Relaxed structures: Ga4N2AsSb

In Ga4N2AsSb, every Ga atom was replaced by B, Al or In. Each began in the structure of Ga4N2AsSb, and the atoms and the lattice relaxed within its symmetry.

Ga4N2AsSb (P-4m2), relaxed in PBEsol (VASP):
{"group": "P-4m2", "cell": {"a": 3.591, "c": 10.919}, "sites": [["As", "1b", 0.5, 0.5, 0], ["Ga", "2g", 0, 0.5, 0.1414], ["Ga", "2g", 0, 0.5, 0.6797], ["N", "2e", 0, 0, 0.235], ["Sb", "1c", 0.5, 0.5, 0.5]]}

Ga4N2AsSb (P-4m2), relaxed in MS-B86bl (VASP):
{"group": "P-4m2", "cell": {"a": 3.619, "c": 11.004}, "sites": [["As", "1b", 0.5, 0.5, 0], ["Ga", "2g", 0, 0.5, 0.1405], ["Ga", "2g", 0, 0.5, 0.6803], ["N", "2e", 0, 0, 0.2345], ["Sb", "1c", 0.5, 0.5, 0.5]]}

B4N2AsSb (P-4m2), relaxed in PBEsol (VASP):
{"group": "P-4m2", "cell": {"a": 3.042, "c": 8.907}, "sites": [["As", "1b", 0.5, 0.5, 0], ["B", "2g", 0, 0.5, 0.1443], ["B", "2g", 0, 0.5, 0.6759], ["N", "2e", 0, 0, 0.2369], ["Sb", "1c", 0.5, 0.5, 0.5]]}

B4N2AsSb (P-4m2), relaxed in MS-B86bl (VASP):
{"group": "P-4m2", "cell": {"a": 3.073, "c": 8.948}, "sites": [["As", "1b", 0.5, 0.5, 0], ["B", "2g", 0, 0.5, 0.1428], ["B", "2g", 0, 0.5, 0.6735], ["N", "2e", 0, 0, 0.2368], ["Sb", "1c", 0.5, 0.5, 0.5]]}

Al4N2AsSb (P-4m2), unstable to distortion according to a learned potential, relaxed in PBEsol (VASP) (doubtful: two programs disagree under PBEsol):
{"group": "P-4m2", "cell": {"a": 3.498, "c": 10.831}, "sites": [["Al", "2g", 0, 0.5, 0.1491], ["Al", "2g", 0, 0.5, 0.6912], ["As", "1b", 0.5, 0.5, 0], ["N", "2e", 0, 0, 0.235], ["Sb", "1c", 0.5, 0.5, 0.5]]}

Al4N2AsSb (P-4m2), unstable to distortion according to a learned potential, relaxed in MS-B86bl (VASP):
{"group": "P-4m2", "cell": {"a": 3.533, "c": 10.799}, "sites": [["Al", "2g", 0, 0.5, 0.148], ["Al", "2g", 0, 0.5, 0.6913], ["As", "1b", 0.5, 0.5, 0], ["N", "2e", 0, 0, 0.2349], ["Sb", "1c", 0.5, 0.5, 0.5]]}

In4N2AsSb (P-4m2), relaxed in PBEsol (VASP):
{"group": "P-4m2", "cell": {"a": 3.91, "c": 11.717}, "sites": [["As", "1b", 0.5, 0.5, 0], ["In", "2g", 0, 0.5, 0.1421], ["In", "2g", 0, 0.5, 0.6716], ["N", "2e", 0, 0, 0.2378], ["Sb", "1c", 0.5, 0.5, 0.5]]}

In4N2AsSb (P-4m2), relaxed in MS-B86bl (VASP):
{"group": "P-4m2", "cell": {"a": 3.949, "c": 11.797}, "sites": [["As", "1b", 0.5, 0.5, 0], ["In", "2g", 0, 0.5, 0.1417], ["In", "2g", 0, 0.5, 0.6707], ["N", "2e", 0, 0, 0.238], ["Sb", "1c", 0.5, 0.5, 0.5]]}

Al4N2AsSb (P-4m2), held on the lattice of Ga4N2AsSb, relaxed in r2SCAN (VASP):
{"group": "P-4m2", "cell": {"a": 3.64, "c": 10.67}, "sites": [["Al", "2g", 0, 0.5, 0.1477], ["Al", "2g", 0, 0.5, 0.6899], ["As", "1b", 0.5, 0.5, 0], ["N", "2e", 0, 0, 0.2345], ["Sb", "1c", 0.5, 0.5, 0.5]]}

Al4N2AsSb (P-4m2), held on the lattice of Ga4N2AsSb, relaxed in PBEsol (VASP):
{"group": "P-4m2", "cell": {"a": 3.59, "c": 10.931}, "sites": [["Al", "2g", 0, 0.5, 0.147], ["Al", "2g", 0, 0.5, 0.6929], ["As", "1b", 0.5, 0.5, 0], ["N", "2e", 0, 0, 0.2337], ["Sb", "1c", 0.5, 0.5, 0.5]]}

Al4N2AsSb (P-4m2), held on the lattice of Ga4N2AsSb, relaxed in MS-B86bl (VASP):
{"group": "P-4m2", "cell": {"a": 3.619, "c": 11.011}, "sites": [["Al", "2g", 0, 0.5, 0.1465], ["Al", "2g", 0, 0.5, 0.6927], ["As", "1b", 0.5, 0.5, 0], ["N", "2e", 0, 0, 0.2337], ["Sb", "1c", 0.5, 0.5, 0.5]]}
